Crystal record: Eu4IrTl (F-43m)

The starting structure is that of MgDy4Rh (F-43m), with Dy replaced by Eu, Mg replaced by Tl, and Rh replaced by Ir.

Method
VASP relaxed the atoms and the lattice in PBE+U, with PBE PAW potentials (Eu, Ir, Tl_d), a 520 eV cutoff, Gaussian smearing of 0.1 eV, U = 6 eV on Eu f and 3×3×3 k-points along the computed cell's own vectors. The spins are collinear and spin–orbit coupling is left out, so no moment has an orbital part. An atom's moment is the part within a sphere round it, so the atoms' moments needn't add up to the cell's.

Computing times, on virtual CPUs of a shared Intel Xeon server
Method | k-points | Work | Runs | Total CPU time
PBE+U (VASP) | 3×3×3 | 1 cell of 24 atoms, relaxed | 3 | 24 h
A total includes any relaxation, mostly from another method's geometry, and further runs for band edges, spin states, other properties or references, whose cells and meshes can differ.

The PBE+U formation energy is against the pure elements, each relaxed by the same method, and has no fitted corrections. In a test on known compounds, such values lay typically 0.05 eV per atom from measured enthalpies, and over 0.18 in one case of ten. It doesn't show whether the crystal is stable against other compounds.

Structure
The crystal is cubic, F-43m (No. 216), with a = 14.675 Å. These and the sites are of the conventional cell, and the computed one has 24 atoms.

Element | Site | Position | Spin moment in PBE+U (μB)
Eu | 24g | 0.0493, 1/4, 3/4 | 6.82
Eu | 16e | 0.1569, 0.1569, 0.1569 | 6.75
Eu | 24f | 0, 0, 0.3070 | 6.78
Ir | 16e | 0.1374, 0.1374, 0.3626 | −0.26
Tl | 16e | 0.0798, 0.0798, 0.9202 | 0.01

Results
Property | Method and value
Net spin moment of the 24-atom cell | PBE+U gives 116.16 μB
Formation energy | PBE+U gives −0.309 eV/atom
Volume | PBE+U gives 32.92 Å³ per atom

In PBE+U the state given has parallel spins, and no gap or one of under 0.1 eV. Its spins started with sizes of 7 μB on Eu. The crystal was relaxed from a start with parallel spins. No other order was tried, so the true one is left open. The relaxation kept the symmetry of the atoms and their starting spins. Any distortions of under 0.02 Å were then averaged out.